Relaxed structures: CaPbCu4O6

In CaPbCu4O6, every Pb atom was replaced by Sr, Cd or Ba. Each began in the structure of CaPbCu4O6, and the atoms and the lattice relaxed within its symmetry.

CaPbCu4O6 (P21/m), relaxed in r2SCAN (our DFT code) (doubtful: the k-mesh, or the interpolation on it, may be too coarse):
{"group": "P2_1/m", "cell": {"a": 3.775, "b": 10.373, "c": 8.075, "beta": 90.38}, "sites": [["Ca", "2e", 0.0659, 0.25, 0.6223], ["Cu", "4f", 0.4021, 0.582, 0.6241], ["Cu", "4f", 0.4154, 0.5903, 0.1252], ["O", "2e", 0.1876, 0.75, 0.1257], ["O", "2e", 0.2267, 0.75, 0.6228], ["O", "4f", 0.373, 0.5719, 0.8798], ["O", "4f", 0.4662, 0.5922, 0.3708], ["Pb", "2e", 0.1018, 0.25, 0.131]]}

CaPbCu4O6 (P21/m), relaxed in PBEsol (our DFT code) (doubtful: the k-mesh, or the interpolation on it, may be too coarse):
{"group": "P2_1/m", "cell": {"a": 3.769, "b": 10.288, "c": 8.061, "beta": 90.41}, "sites": [["Ca", "2e", 0.0711, 0.25, 0.6226], ["Cu", "4f", 0.4009, 0.5825, 0.624], ["Cu", "4f", 0.4121, 0.5909, 0.1252], ["O", "2e", 0.1794, 0.75, 0.1259], ["O", "2e", 0.2187, 0.75, 0.6223], ["O", "4f", 0.3776, 0.5725, 0.8787], ["O", "4f", 0.4633, 0.5924, 0.3716], ["Pb", "2e", 0.1169, 0.25, 0.1311]]}

CaPbCu4O6 (P21/m), relaxed in r2SCAN+rVV10 (our DFT code) (doubtful: the k-mesh, or the interpolation on it, may be too coarse):
{"group": "P2_1/m", "cell": {"a": 3.697, "b": 10.344, "c": 8.07, "beta": 90.25}, "sites": [["Ca", "2e", 0.0747, 0.25, 0.621], ["Cu", "4f", 0.3985, 0.5811, 0.6241], ["Cu", "4f", 0.4057, 0.59, 0.125], ["O", "2e", 0.172, 0.75, 0.1248], ["O", "2e", 0.2254, 0.75, 0.6233], ["O", "4f", 0.3654, 0.5703, 0.8805], ["O", "4f", 0.4551, 0.592, 0.3696], ["Pb", "2e", 0.1195, 0.25, 0.1322]]}

SrCaCu4O6 (P21/m), relaxed in PBEsol (our DFT code) (doubtful: two programs disagree under PBEsol):
{"group": "P2_1/m", "cell": {"a": 3.61, "b": 9.831, "c": 8.779, "beta": 91.74}, "sites": [["Ca", "2e", 0.0383, 0.25, 0.6313], ["Cu", "4f", 0.3983, 0.591, 0.1147], ["Cu", "4f", 0.4157, 0.5735, 0.6175], ["O", "2e", 0.129, 0.75, 0.1131], ["O", "2e", 0.2621, 0.75, 0.6074], ["O", "4f", 0.3905, 0.5795, 0.9008], ["O", "4f", 0.457, 0.5969, 0.3271], ["Sr", "2e", 0.1062, 0.25, 0.1556]]}

SrCaCu4O6 (P21/m), relaxed in r2SCAN+rVV10 (our DFT code):
{"group": "P2_1/m", "cell": {"a": 3.502, "b": 9.984, "c": 8.744, "beta": 90.09}, "sites": [["Ca", "2e", 0.0524, 0.75, 0.3786], ["Cu", "4f", 0.3917, 0.0919, 0.8864], ["Cu", "4f", 0.4426, 0.0707, 0.3799], ["O", "2e", 0.1177, 0.25, 0.8871], ["O", "2e", 0.3352, 0.25, 0.3938], ["O", "4f", 0.3911, 0.077, 0.1001], ["O", "4f", 0.4455, 0.0983, 0.6755], ["Sr", "2e", 0.1006, 0.75, 0.8407]]}

CaCdCu4O6 (P21/m), relaxed in PBEsol (our DFT code) (doubtful: the k-mesh, or the interpolation on it, may be too coarse):
{"group": "P2_1/m", "cell": {"a": 3.613, "b": 9.787, "c": 8.084, "beta": 90.04}, "sites": [["Ca", "2e", 0.1232, 0.25, 0.6237], ["Cd", "2e", 0.1505, 0.25, 0.1278], ["Cu", "4f", 0.362, 0.5876, 0.1225], ["Cu", "4f", 0.3731, 0.5851, 0.6273], ["O", "2e", 0.0952, 0.75, 0.1186], ["O", "2e", 0.1164, 0.75, 0.6307], ["O", "4f", 0.3949, 0.5867, 0.3749], ["O", "4f", 0.3991, 0.5819, 0.875]]}

CaCdCu4O6 (P21/m), relaxed in r2SCAN+rVV10 (our DFT code) (doubtful: the k-mesh, or the interpolation on it, may be too coarse):
{"group": "P2_1/m", "cell": {"a": 3.543, "b": 9.801, "c": 8.109, "beta": 90.0}, "sites": [["Ca", "2e", 0.1343, 0.25, 0.6235], ["Cd", "2e", 0.1576, 0.25, 0.1275], ["Cu", "4f", 0.3553, 0.5865, 0.1227], ["Cu", "4f", 0.3657, 0.5841, 0.6273], ["O", "2e", 0.0852, 0.75, 0.1191], ["O", "2e", 0.1066, 0.75, 0.6304], ["O", "4f", 0.3824, 0.5848, 0.3745], ["O", "4f", 0.388, 0.5808, 0.8754]]}

BaCaCu4O6 (P21/m), relaxed in PBEsol (our DFT code):
{"group": "P2_1/m", "cell": {"a": 3.785, "b": 9.757, "c": 9.011, "beta": 93.61}, "sites": [["Ba", "2e", 0.1223, 0.25, 0.1674], ["Ca", "2e", 0.0055, 0.25, 0.6435], ["Cu", "4f", 0.4015, 0.5703, 0.6115], ["Cu", "4f", 0.4118, 0.5915, 0.1126], ["O", "2e", 0.15, 0.75, 0.1119], ["O", "2e", 0.265, 0.75, 0.5937], ["O", "4f", 0.371, 0.5745, 0.9054], ["O", "4f", 0.4892, 0.5985, 0.3193]]}

BaCaCu4O6 (P21/m), relaxed in BEEF-vdW (VASP):
{"group": "P2_1/m", "cell": {"a": 3.894, "b": 9.993, "c": 9.318, "beta": 94.5}, "sites": [["Ba", "2e", 0.1197, 0.25, 0.1645], ["Ca", "2e", 0.0127, 0.75, 0.3524], ["Cu", "4f", 0.3843, 0.5713, 0.6143], ["Cu", "4f", 0.4203, 0.5912, 0.1127], ["O", "2e", 0.1606, 0.75, 0.1118], ["O", "2e", 0.2384, 0.75, 0.5929], ["O", "4f", 0.3774, 0.5771, 0.9066], ["O", "4f", 0.494, 0.098, 0.6818]]}

BaCaCu4O6 (P21/m), relaxed in r2SCAN+rVV10 (our DFT code):
{"group": "P2_1/m", "cell": {"a": 3.735, "b": 9.78, "c": 9.039, "beta": 93.27}, "sites": [["Ba", "2e", 0.1322, 0.25, 0.1697], ["Ca", "2e", 0.0115, 0.25, 0.643], ["Cu", "4f", 0.3986, 0.569, 0.6113], ["Cu", "4f", 0.407, 0.5914, 0.1114], ["O", "2e", 0.141, 0.75, 0.1104], ["O", "2e", 0.2681, 0.75, 0.5924], ["O", "4f", 0.3613, 0.5719, 0.9057], ["O", "4f", 0.4837, 0.5981, 0.3166]]}

BaCaCu4O6 (P21/m), held on the lattice of CaPbCu4O6, relaxed in r2SCAN (our DFT code) (doubtful: the k-mesh, or the interpolation on it, may be too coarse):
{"group": "P2_1/m", "cell": {"a": 3.774, "b": 10.374, "c": 8.075, "beta": 90.38}, "sites": [["Ba", "2e", 0.1563, 0.25, 0.1337], ["Ca", "2e", 0.073, 0.25, 0.6212], ["Cu", "4f", 0.3886, 0.5796, 0.6198], ["Cu", "4f", 0.4029, 0.589, 0.1275], ["O", "2e", 0.1873, 0.75, 0.1315], ["O", "2e", 0.2393, 0.75, 0.6181], ["O", "4f", 0.3615, 0.5666, 0.8832], ["O", "4f", 0.466, 0.5913, 0.3677]]}

BaCaCu4O6 (P21/m), held on the lattice of CaPbCu4O6, relaxed in PBEsol (our DFT code) (doubtful: the k-mesh, or the interpolation on it, may be too coarse):
{"group": "P2_1/m", "cell": {"a": 3.769, "b": 10.291, "c": 8.057, "beta": 90.4}, "sites": [["Ba", "2e", 0.1543, 0.25, 0.1332], ["Ca", "2e", 0.0742, 0.25, 0.621], ["Cu", "4f", 0.3897, 0.58, 0.6203], ["Cu", "4f", 0.4025, 0.5896, 0.1276], ["O", "2e", 0.1814, 0.75, 0.1318], ["O", "2e", 0.2338, 0.75, 0.6185], ["O", "4f", 0.3631, 0.5673, 0.8821], ["O", "4f", 0.4666, 0.592, 0.3687]]}

BaCaCu4O6 (P21/m), held on the lattice of CaPbCu4O6, relaxed in r2SCAN+rVV10 (our DFT code) (doubtful: the k-mesh, or the interpolation on it, may be too coarse):
{"group": "P2_1/m", "cell": {"a": 3.7, "b": 10.338, "c": 8.075, "beta": 90.22}, "sites": [["Ba", "2e", 0.1677, 0.25, 0.1347], ["Ca", "2e", 0.0818, 0.25, 0.6195], ["Cu", "4f", 0.3848, 0.5784, 0.6197], ["Cu", "4f", 0.3934, 0.5885, 0.1272], ["O", "2e", 0.1727, 0.75, 0.1311], ["O", "2e", 0.2402, 0.75, 0.6185], ["O", "4f", 0.3508, 0.5644, 0.8839], ["O", "4f", 0.4542, 0.5912, 0.3665]]}
